Relaxed structures from a DFT study of Cr on Mg's site in MgO (Fm-3m)

They can include metastable forms, forms that only their symmetry keeps from distorting, and reference structures, such as a clean host or a free molecule. Many lattices were held, and may come from another functional.

A supercell with the defect (1 Cr, 31 Mg and 32 O atoms, charge +1, net moment 3 μB), relaxed in r2SCAN:
64
Lattice="0 8.3859 0 -8.3859 0 0 0 0 8.3859" pbc="T T T"
O -6.358 0.001 0
Mg -4.193 0 0
O -2.029 0 0
Cr -0.001 0.001 0
O -0.001 2.029 0
Mg -6.276 2.111 0
O -4.193 2.081 0
Mg -2.111 2.111 0
O -6.306 4.193 0
Mg -4.193 4.193 0
O -2.081 4.193 0
Mg 0 4.193 0
Mg -6.276 6.276 0
O -4.193 6.306 0
Mg -2.111 6.276 0
O -0.001 6.358 0
O -0.001 0.001 2.028
Mg -6.276 0.001 2.11
O -4.194 0 2.081
Mg -2.111 0.001 2.111
O -6.296 2.091 2.091
Mg -4.193 2.101 2.101
O -2.091 2.091 2.091
Mg 0 2.111 2.111
Mg -6.286 4.194 2.101
O -4.193 4.193 2.091
Mg -2.101 4.194 2.101
O -0.001 4.193 2.081
O -6.296 6.296 2.09
Mg -4.193 6.286 2.101
O -2.091 6.296 2.091
Mg -0.001 6.276 2.111
O -6.306 0.001 4.193
Mg -4.193 0 4.193
O -2.081 0.001 4.193
Mg 0 0.001 4.193
Mg -6.286 2.101 4.193
O -4.193 2.091 4.193
Mg -2.101 2.101 4.193
O -0.001 2.081 4.193
O -6.296 4.193 4.193
Mg -4.193 4.193 4.193
O -2.091 4.193 4.193
Mg 0 4.193 4.193
Mg -6.286 6.286 4.193
O -4.193 6.296 4.193
Mg -2.101 6.286 4.193
O 0 6.306 4.193
Mg -6.276 0 6.275
O -4.194 0 6.305
Mg -2.111 0 6.275
O -6.296 2.091 6.295
Mg -4.193 2.101 6.285
O -2.091 2.091 6.295
Mg 0 2.111 6.275
Mg -6.286 4.193 6.285
O -4.193 4.193 6.295
Mg -2.101 4.193 6.285
O -0.001 4.193 6.305
O -6.296 6.296 6.295
Mg -4.193 6.286 6.285
O -2.091 6.296 6.295
Mg -0.001 6.276 6.275
O -0.001 0 6.358

A supercell with the defect (1 Cr, 107 Mg and 108 O atoms, charge +1, net moment 3 μB), relaxed in r2SCAN:
216
Lattice="0 12.5789 0 -12.5789 0 0 0 0 12.5789" pbc="T T T"
O -10.553 0 0
Mg -8.363 0 0
O -6.29 0 0
Mg -4.216 0 0
O -2.026 0 0
Cr 0 0 0
O 0 2.026 0
Mg -10.467 2.112 0
O -8.394 2.086 0
Mg -6.289 2.099 0
O -4.185 2.086 0
Mg -2.112 2.112 0
O -10.493 4.185 0
Mg -8.383 4.196 0
O -6.29 4.189 0
Mg -4.196 4.196 0
O -2.086 4.185 0
Mg 0 4.216 0
Mg -10.48 6.29 0
O -8.39 6.29 0
Mg -6.29 6.29 0
O -4.189 6.29 0
Mg -2.099 6.29 0
O 0 6.29 0
O -10.493 8.394 0
Mg -8.383 8.383 0
O -6.29 8.39 0
Mg -4.196 8.383 0
O -2.086 8.394 0
Mg 0 8.363 0
Mg -10.467 10.467 0
O -8.394 10.493 0
Mg -6.29 10.48 0
O -4.185 10.493 0
Mg -2.112 10.467 0
O 0 10.553 0
O 0 0 2.026
Mg -10.467 0 2.112
O -8.394 0 2.086
Mg -6.29 0 2.099
O -4.185 0 2.086
Mg -2.112 0 2.112
O -10.49 2.089 2.089
Mg -8.383 2.1 2.099
O -6.29 2.094 2.094
Mg -4.196 2.1 2.1
O -2.089 2.089 2.089
Mg 0 2.113 2.112
Mg -10.48 4.196 2.099
O -8.389 4.19 2.093
Mg -6.29 4.194 2.098
O -4.19 4.19 2.093
Mg -2.1 4.196 2.1
O 0 4.185 2.086
O -10.485 6.29 2.094
Mg -8.385 6.29 2.098
O -6.29 6.29 2.095
Mg -4.194 6.29 2.098
O -2.094 6.29 2.094
Mg 0 6.29 2.099
Mg -10.48 8.383 2.099
O -8.389 8.389 2.093
Mg -6.29 8.385 2.098
O -4.19 8.389 2.093
Mg -2.1 8.383 2.099
O 0 8.394 2.086
O -10.49 10.49 2.089
Mg -8.383 10.48 2.099
O -6.29 10.485 2.094
Mg -4.196 10.48 2.099
O -2.089 10.49 2.089
Mg 0 10.467 2.112
O -10.493 0 4.185
Mg -8.383 0 4.196
O -6.29 0 4.189
Mg -4.196 0 4.196
O -2.086 0 4.185
Mg 0 0 4.216
Mg -10.48 2.1 4.196
O -8.389 2.093 4.19
Mg -6.29 2.098 4.194
O -4.19 2.094 4.19
Mg -2.1 2.1 4.196
O 0 2.086 4.185
O -10.486 4.19 4.19
Mg -8.385 4.194 4.194
O -6.29 4.192 4.191
Mg -4.194 4.194 4.194
O -2.094 4.19 4.19
Mg 0 4.196 4.196
Mg -10.481 6.29 4.194
O -8.388 6.29 4.191
Mg -6.29 6.29 4.194
O -4.192 6.29 4.191
Mg -2.098 6.29 4.194
O 0 6.29 4.189
O -10.486 8.389 4.19
Mg -8.385 8.385 4.194
O -6.29 8.388 4.191
Mg -4.194 8.385 4.194
O -2.094 8.389 4.19
Mg 0 8.383 4.196
Mg -10.48 10.48 4.196
O -8.389 10.486 4.19
Mg -6.29 10.481 4.194
O -4.19 10.486 4.19
Mg -2.1 10.48 4.196
O 0 10.493 4.185
Mg -10.48 0 6.289
O -8.39 0 6.289
Mg -6.29 0 6.289
O -4.189 0 6.289
Mg -2.099 0 6.289
O 0 0 6.289
O -10.485 2.094 6.289
Mg -8.385 2.098 6.289
O -6.29 2.095 6.289
Mg -4.194 2.098 6.289
O -2.094 2.094 6.289
Mg 0 2.099 6.29
Mg -10.481 4.194 6.289
O -8.388 4.192 6.289
Mg -6.29 4.194 6.289
O -4.192 4.192 6.289
Mg -2.098 4.194 6.289
O 0 4.189 6.289
O -10.484 6.29 6.289
Mg -8.385 6.29 6.289
O -6.29 6.29 6.289
Mg -4.194 6.29 6.289
O -2.095 6.29 6.289
Mg 0 6.29 6.289
Mg -10.481 8.385 6.289
O -8.388 8.388 6.289
Mg -6.29 8.385 6.289
O -4.192 8.388 6.289
Mg -2.098 8.385 6.289
O 0 8.39 6.289
O -10.485 10.485 6.289
Mg -8.385 10.481 6.289
O -6.29 10.484 6.289
Mg -4.194 10.481 6.289
O -2.094 10.485 6.289
Mg 0 10.48 6.289
O -10.493 0 8.394
Mg -8.383 0 8.383
O -6.29 0 8.39
Mg -4.196 0 8.383
O -2.086 0 8.394
Mg 0 0 8.363
Mg -10.48 2.1 8.383
O -8.389 2.093 8.389
Mg -6.29 2.098 8.385
O -4.19 2.093 8.389
Mg -2.1 2.1 8.383
O 0 2.086 8.394
O -10.486 4.19 8.389
Mg -8.385 4.194 8.385
O -6.29 4.192 8.387
Mg -4.194 4.194 8.385
O -2.094 4.19 8.389
Mg 0 4.196 8.383
Mg -10.481 6.29 8.385
O -8.388 6.29 8.387
Mg -6.29 6.29 8.385
O -4.192 6.29 8.387
Mg -2.098 6.29 8.385
O 0 6.29 8.39
O -10.486 8.389 8.389
Mg -8.385 8.385 8.385
O -6.29 8.388 8.387
Mg -4.194 8.385 8.385
O -2.093 8.389 8.389
Mg 0 8.383 8.383
Mg -10.48 10.48 8.383
O -8.389 10.486 8.389
Mg -6.29 10.481 8.385
O -4.19 10.486 8.389
Mg -2.1 10.479 8.383
O 0 10.493 8.394
Mg -10.467 0 10.467
O -8.394 0 10.493
Mg -6.29 0 10.48
O -4.185 0 10.493
Mg -2.112 0 10.466
O -10.49 2.089 10.49
Mg -8.383 2.1 10.479
O -6.29 2.094 10.485
Mg -4.196 2.1 10.479
O -2.089 2.089 10.49
Mg 0 2.112 10.467
Mg -10.48 4.196 10.479
O -8.389 4.19 10.486
Mg -6.29 4.194 10.481
O -4.19 4.19 10.486
Mg -2.1 4.196 10.479
O 0 4.185 10.493
O -10.485 6.29 10.485
Mg -8.385 6.29 10.481
O -6.29 6.29 10.484
Mg -4.194 6.29 10.481
O -2.094 6.29 10.485
Mg 0 6.289 10.48
Mg -10.48 8.383 10.479
O -8.389 8.389 10.485
Mg -6.29 8.385 10.481
O -4.19 8.389 10.485
Mg -2.1 8.383 10.479
O 0 8.394 10.493
O -10.49 10.49 10.49
Mg -8.383 10.48 10.479
O -6.29 10.485 10.485
Mg -4.196 10.48 10.479
O -2.089 10.49 10.49
Mg 0 10.467 10.466
O 0 0 10.553

A supercell with the defect (1 Cr, 31 Mg and 32 O atoms, charge +1, net moment 3 μB), relaxed in HSE06 with r2SCAN's correction to the forces for the k-mesh:
64
Lattice="0 8.3936 0 -8.3936 0 0 0 0 8.3936" pbc="T T T"
O -6.372 0.001 0
Mg -4.197 0.001 0
O -2.023 0.001 0
Cr -0.001 0.001 0
O -0.001 2.023 0
Mg -6.282 2.113 0
O -4.197 2.082 0
Mg -2.112 2.113 0
O -6.312 4.197 0
Mg -4.197 4.197 0
O -2.082 4.197 0
Mg -0.001 4.197 0
Mg -6.282 6.282 0
O -4.197 6.312 0
Mg -2.112 6.282 0
O -0.001 6.372 0
O -0.001 0.001 2.022
Mg -6.282 0 2.112
O -4.197 0 2.082
Mg -2.112 0 2.112
O -6.301 2.093 2.093
Mg -4.197 2.103 2.103
O -2.093 2.093 2.093
Mg -0.001 2.113 2.112
Mg -6.292 4.197 2.103
O -4.197 4.197 2.092
Mg -2.103 4.197 2.103
O 0 4.197 2.082
O -6.301 6.301 2.093
Mg -4.197 6.292 2.103
O -2.093 6.301 2.093
Mg -0.001 6.282 2.112
O -6.312 0 4.197
Mg -4.197 0 4.197
O -2.082 0 4.197
Mg -0.001 0.001 4.197
Mg -6.292 2.103 4.197
O -4.197 2.093 4.197
Mg -2.103 2.103 4.197
O 0 2.082 4.197
O -6.302 4.197 4.197
Mg -4.197 4.197 4.197
O -2.093 4.197 4.197
Mg 0 4.197 4.197
Mg -6.292 6.292 4.197
O -4.197 6.302 4.197
Mg -2.103 6.292 4.197
O 0 6.312 4.197
Mg -6.282 0 6.282
O -4.197 0 6.312
Mg -2.112 0 6.282
O -6.301 2.093 6.301
Mg -4.197 2.103 6.291
O -2.093 2.093 6.301
Mg 0 2.112 6.282
Mg -6.292 4.197 6.291
O -4.197 4.197 6.301
Mg -2.103 4.197 6.291
O 0 4.197 6.312
O -6.301 6.301 6.301
Mg -4.197 6.292 6.291
O -2.093 6.301 6.301
Mg 0 6.282 6.282
O -0.001 0.001 6.371

A supercell with the defect (1 Cr, 31 Mg and 32 O atoms, charge +1, net moment 3 μB), relaxed in PBEsol with r2SCAN's correction to the forces for the k-mesh:
64
Lattice="0 8.4158 0 -8.4158 0 0 0 0 8.4158" pbc="T T T"
O -6.391 0 0
Mg -4.208 0.001 0
O -2.026 0.001 0
Cr 0 0.001 0
O -0.001 2.026 0
Mg -6.301 2.115 0
O -4.208 2.087 0
Mg -2.115 2.115 0
O -6.33 4.208 0
Mg -4.208 4.208 0
O -2.087 4.208 0
Mg 0 4.208 0
Mg -6.301 6.301 0
O -4.208 6.33 0
Mg -2.115 6.301 0
O 0 6.391 0
O 0 0.001 2.025
Mg -6.301 0 2.115
O -4.208 0 2.086
Mg -2.115 0.001 2.115
O -6.318 2.098 2.098
Mg -4.208 2.108 2.108
O -2.098 2.098 2.098
Mg -0.001 2.115 2.115
Mg -6.309 4.208 2.108
O -4.208 4.208 2.098
Mg -2.108 4.208 2.108
O -0.001 4.208 2.086
O -6.319 6.318 2.098
Mg -4.208 6.309 2.108
O -2.098 6.319 2.098
Mg 0 6.301 2.115
O -6.33 0.001 4.208
Mg -4.208 0 4.208
O -2.087 0 4.208
Mg 0 0.001 4.208
Mg -6.309 2.108 4.208
O -4.208 2.098 4.208
Mg -2.108 2.108 4.208
O 0 2.087 4.208
O -6.319 4.208 4.208
Mg -4.208 4.208 4.208
O -2.098 4.208 4.208
Mg 0 4.208 4.208
Mg -6.309 6.308 4.208
O -4.208 6.318 4.208
Mg -2.108 6.309 4.208
O -0.001 6.33 4.208
Mg -6.301 0 6.301
O -4.208 0 6.329
Mg -2.115 0 6.301
O -6.319 2.098 6.318
Mg -4.208 2.108 6.308
O -2.098 2.098 6.318
Mg -0.001 2.115 6.301
Mg -6.309 4.208 6.308
O -4.208 4.208 6.318
Mg -2.108 4.208 6.308
O -0.001 4.208 6.329
O -6.318 6.319 6.318
Mg -4.208 6.309 6.308
O -2.098 6.318 6.318
Mg 0 6.301 6.301
O -0.001 0 6.39
